Relaxed structures: CsKH2Cl4

In CsKH2Cl4, every Cl atom was replaced by Br or I. Each began in the structure of CsKH2Cl4, and the atoms and the lattice relaxed within its symmetry.

CsKH2Cl4 (I422), relaxed in LDA (Quantum ESPRESSO):
{"group": "I422", "cell": {"a": 6.893, "c": 8.188}, "sites": [["Cl", "8j", 0.1596, 0.3404, 0.75], ["Cs", "2a", 0, 0, 0], ["H", "4d", 0, 0.5, 0.25], ["K", "2b", 0, 0, 0.5]]}

CsKH2Cl4 (I422), relaxed in r2SCAN+SOC (our DFT code):
{"group": "I422", "cell": {"a": 7.18, "c": 8.524}, "sites": [["Cl", "8j", 0.1533, 0.3467, 0.75], ["Cs", "2a", 0, 0, 0], ["H", "4d", 0, 0.5, 0.25], ["K", "2b", 0, 0, 0.5]]}

CsKH2Cl4 (I422), relaxed in r2SCANh (VASP):
{"group": "I422", "cell": {"a": 7.166, "c": 8.508}, "sites": [["Cl", "8j", 0.1531, 0.3469, 0.75], ["Cs", "2a", 0, 0, 0], ["H", "4d", 0, 0.5, 0.25], ["K", "2b", 0, 0, 0.5]]}

CsKH2Br4 (I422), relaxed in LDA (Quantum ESPRESSO):
{"group": "I422", "cell": {"a": 7.285, "c": 8.484}, "sites": [["Br", "8j", 0.1652, 0.3348, 0.75], ["Cs", "2a", 0, 0, 0], ["H", "4d", 0, 0.5, 0.25], ["K", "2b", 0, 0, 0.5]]}

CsKH2Br4 (I422), relaxed in r2SCAN+SOC (our DFT code):
{"group": "I422", "cell": {"a": 7.598, "c": 8.854}, "sites": [["Br", "8j", 0.1586, 0.3414, 0.75], ["Cs", "2a", 0, 0, 0], ["H", "4d", 0, 0.5, 0.25], ["K", "2b", 0, 0, 0.5]]}

CsKH2Br4 (I422), relaxed in r2SCANh (VASP):
{"group": "I422", "cell": {"a": 7.587, "c": 8.847}, "sites": [["Br", "8j", 0.1583, 0.3417, 0.75], ["Cs", "2a", 0, 0, 0], ["H", "4d", 0, 0.5, 0.25], ["K", "2b", 0, 0, 0.5]]}

CsKH2I4 (I422), relaxed in LDA (Quantum ESPRESSO):
{"group": "I422", "cell": {"a": 7.895, "c": 8.819}, "sites": [["Cs", "2a", 0, 0, 0], ["H", "4d", 0, 0.5, 0.25], ["I", "8j", 0.1707, 0.3293, 0.75], ["K", "2b", 0, 0, 0.5]]}

CsKH2I4 (I422), relaxed in r2SCAN+SOC (our DFT code):
{"group": "I422", "cell": {"a": 8.253, "c": 9.282}, "sites": [["Cs", "2a", 0, 0, 0], ["H", "4d", 0, 0.5, 0.25], ["I", "8j", 0.1642, 0.3358, 0.75], ["K", "2b", 0, 0, 0.5]]}

CsKH2I4 (I422), relaxed in r2SCANh (VASP):
{"group": "I422", "cell": {"a": 8.236, "c": 9.27}, "sites": [["Cs", "2a", 0, 0, 0], ["H", "4d", 0, 0.5, 0.25], ["I", "8j", 0.1638, 0.3362, 0.75], ["K", "2b", 0, 0, 0.5]]}

CsKH2Br4 (I422), held on the lattice of CsKH2Cl4, relaxed in HSE06 (our DFT code):
{"group": "I422", "cell": {"a": 7.245, "c": 8.651}, "sites": [["Br", "8j", 0.1644, 0.3356, 0.75], ["Cs", "2a", 0, 0, 0], ["H", "4d", 0, 0.5, 0.25], ["K", "2b", 0, 0, 0.5]]}

CsKH2Br4 (I422), held on the lattice of CsKH2Cl4, relaxed in PBEsol (our DFT code):
{"group": "I422", "cell": {"a": 7.094, "c": 8.487}, "sites": [["Br", "8j", 0.1686, 0.3315, 0.75], ["Cs", "2a", 0, 0, 0], ["H", "4d", 0, 0.5, 0.25], ["K", "2b", 0, 0, 0.5]]}

CsKH2Br4 (I422), held on the lattice of CsKH2Cl4, relaxed in r2SCAN (our DFT code):
{"group": "I422", "cell": {"a": 7.18, "c": 8.525}, "sites": [["Br", "8j", 0.1661, 0.3339, 0.75], ["Cs", "2a", 0, 0, 0], ["H", "4d", 0, 0.5, 0.25], ["K", "2b", 0, 0, 0.5]]}

CsKH2Br4 (I422), held on the lattice of CsKH2Cl4, relaxed in LDA (Quantum ESPRESSO):
{"group": "I422", "cell": {"a": 6.893, "c": 8.187}, "sites": [["Br", "8j", 0.1724, 0.3276, 0.75], ["Cs", "2a", 0, 0, 0], ["H", "4d", 0, 0.5, 0.25], ["K", "2b", 0, 0, 0.5]]}

CsKH2Br4 (I422), held on the lattice of CsKH2Cl4, relaxed in r2SCAN+SOC (our DFT code):
{"group": "I422", "cell": {"a": 7.179, "c": 8.525}, "sites": [["Br", "8j", 0.1661, 0.3339, 0.75], ["Cs", "2a", 0, 0, 0], ["H", "4d", 0, 0.5, 0.25], ["K", "2b", 0, 0, 0.5]]}

CsKH2Br4 (I422), held on the lattice of CsKH2Cl4, relaxed in OFR2 (VASP):
{"group": "I422", "cell": {"a": 7.054, "c": 8.368}, "sites": [["Br", "8j", 0.1686, 0.3314, 0.75], ["Cs", "2a", 0, 0, 0], ["H", "4d", 0, 0.5, 0.25], ["K", "2b", 0, 0, 0.5]]}

CsKH2Br4 (I422), held on the lattice of CsKH2Cl4, relaxed in r2SCANh (VASP):
{"group": "I422", "cell": {"a": 7.166, "c": 8.51}, "sites": [["Br", "8j", 0.1659, 0.3341, 0.75], ["Cs", "2a", 0, 0, 0], ["H", "4d", 0, 0.5, 0.25], ["K", "2b", 0, 0, 0.5]]}
